YRh2Ga3 (P6/mmm)

The starting structure is a calculated one from the Alexandria database (agm002275210).

Our DFT code relaxed the cell in r2SCAN, with our DFT code's soft PAW datasets, plane waves to 500 eV, Gaussian smearing of 0.1 eV. A copy was also relaxed with PBEsol (our DFT code).

Computing times, on virtual CPUs of a shared AMD EPYC server
Method | k-points | One run
r2SCAN (our DFT code) | 9×9×10 | 45 s on 1 CPU
PBEsol (our DFT code) | 9×9×10 | 23 s on 1 CPU
MS0 (VASP) | 9×9×10 | not given
MS2 (GPAW) | 9×9×10 | not given
HSE06 (our DFT code) | 7×7×8 | 36 s on 6 CPUs
HSEsol (our DFT code) | 7×7×8 | 26 s on 6 CPUs
One run is the wall time to compute the 6-atom cell from scratch, at fixed geometry with those k-points, plus any analysis of its bands, orbitals and charges, which differs between methods.

The plasma energy is the unscreened one, from the bands' slopes on the Fermi surface, which was sampled on a fine grid of its own, and not on the k-mesh. It is not the plasmon's energy, which is shifted by transitions between bands. Among metals that have been measured, Drude fits to optical data mostly come within 10% of such values for simple and noble metals. They are up to about 40% lower for transition metals and their compounds, and lower still for strongly correlated ones. The mean over directions is a root mean square, and can be far from the value in any one direction: here the values in the basal plane and along c differ by a factor of up to 1.6. The resistivity is only the part that phonons cause in a perfect, ordered crystal, by the Boltzmann equation with harmonic phonons and no thermal expansion. In tests, half of 74 compounds measured 1.1 to 2 times r2SCAN's value, or 1.2 to 2.1 times PBEsol's, in part from their defects. A quarter measured more, carbides often several times as much, and a few about a third less than was computed. The mean over directions is the inverse of the mean conductivity, and is near a polycrystal's value.

data_YRh2Ga3
_symmetry_space_group_name_H-M 'P6/mmm'
_symmetry_Int_Tables_number 191
_cell_length_a 5.346
_cell_length_b 5.346
_cell_length_c 4.096
_cell_angle_alpha 90
_cell_angle_beta 90
_cell_angle_gamma 120
loop_
_atom_site_label
_atom_site_fract_x
_atom_site_fract_y
_atom_site_fract_z
Ga1 0 0.5 0.5
Y1 0 0 0
Rh1 0.3333 0.6667 0

At 0 K, r2SCAN finds no imaginary vibration in a supercell of 72 atoms.

Property | r2SCAN | PBEsol
Formation energy (eV/atom) | −0.796 | −0.756
Volume per atom (Å³) | 16.90 | 16.63
Resistivity from phonons at 300 K (mean over directions), in μΩ cm | 34.4 | 34.7
Drude plasma energy (mean over directions), in eV | 4.44 | 4.34

It has no band gap in r2SCAN. It has none in HSE06 or HSEsol either.